Relaxed structures: HfGeSi

In HfGeSi at 1.5 GPa, every Ge atom was replaced by C or Sn. Each began in the structure of HfGeSi, and the atoms and the lattice relaxed at 1.5 GPa within its symmetry.

HfCSi (Fdd2), at 1.5 GPa, relaxed in PBE (VASP):
{"group": "Fdd2", "cell": {"a": 5.752, "b": 7.019, "c": 8.213}, "sites": [["C", "8a", 0, 0, 0.5938], ["Hf", "8a", 0, 0, 0.327], ["Si", "8a", 0, 0, 0.8292]]}

HfSnSi (Fdd2), at 1.5 GPa, relaxed in PBE (VASP):
{"group": "Fdd2", "cell": {"a": 5.394, "b": 9.411, "c": 9.076}, "sites": [["Hf", "8a", 0, 0, 0.7581], ["Si", "8a", 0, 0, 0.0806], ["Sn", "8a", 0, 0, 0.4113]]}
